Crystal record: Cs2YSbTe4 (P2/m)

This crystal was built from K2YSbTe4 (P2/m) by replacing K by Cs.

Method
Structure relaxed by r2SCAN in our DFT code. Also run on that structure: G0W0@r2SCAN (VASP). Relaxed separately: PBEsol (our DFT code).

Computing times, on virtual CPUs of a shared AMD EPYC server
Method | k-points | One run
r2SCAN (our DFT code) | 3×5×3 | 61 s on 1 CPU
PBEsol (our DFT code) | 3×5×3 | 34 s on 1 CPU
rSCAN (GPAW) | 3×5×3 | not given
HLE17 (VASP) | 3×5×3 | not given
HSE06 (VASP) | 2×3×2 | not given
revPBE0 (our DFT code) | 2×3×2 | 79 s on 1 CPU
G0W0@r2SCAN (VASP) | 2×4×2 | not given
evGW0@r2SCAN (VASP) | 2×4×2 | not given
One run is the wall time to compute the 8-atom cell from scratch, at fixed geometry with those k-points, plus any analysis of its bands, orbitals and charges, which differs between methods.

The G0W0@r2SCAN gap is rough, as its basis and k-mesh aren't fully converged. Spin-orbit coupling is left out of the properties listed below, though the crystal holds Sb and Te.

Structure
data_Cs2YSbTe4
_symmetry_space_group_name_H-M 'P2/m'
_symmetry_Int_Tables_number 10
_cell_length_a 7.919
_cell_length_b 4.542
_cell_length_c 9.259
_cell_angle_alpha 90
_cell_angle_beta 106.33
_cell_angle_gamma 90
loop_
_atom_site_label
_atom_site_fract_x
_atom_site_fract_y
_atom_site_fract_z
Cs1 0 0 0
Cs2 0.5 0.5 0
Y1 0 0.5 0.5
Sb1 0.5 0 0.5
Te1 0.2302 0 0.6883
Te2 0.27 0.5 0.3121

Cs has 6 Te at 3.82 Å; Y has 6 Te at 3.11 to 3.12 Å; Sb has 6 Te at 3.11 to 3.12 Å.

Properties
Property | r2SCAN | G0W0@r2SCAN | PBEsol
Band gap (eV) | 1.44 | 1.91 | 1.23
Formation energy (eV/atom) | −1.145 | n/a | −0.961
Volume per atom (Å³) | 39.95 | n/a | 38.11
Mean static permittivity | n/a | n/a | 22.8
Bulk modulus (GPa) | n/a | n/a | 29
Harmonic-mean hole mass (m_e) | 0.38 | n/a | 0.33

In r2SCAN the gap is indirect; the valence edge is mainly Te p. The self-consistent evGW0@r2SCAN in the program VASP gives a band gap of 1.95 eV.

Stability
At 0 K, r2SCAN finds no imaginary vibration at the zone centre.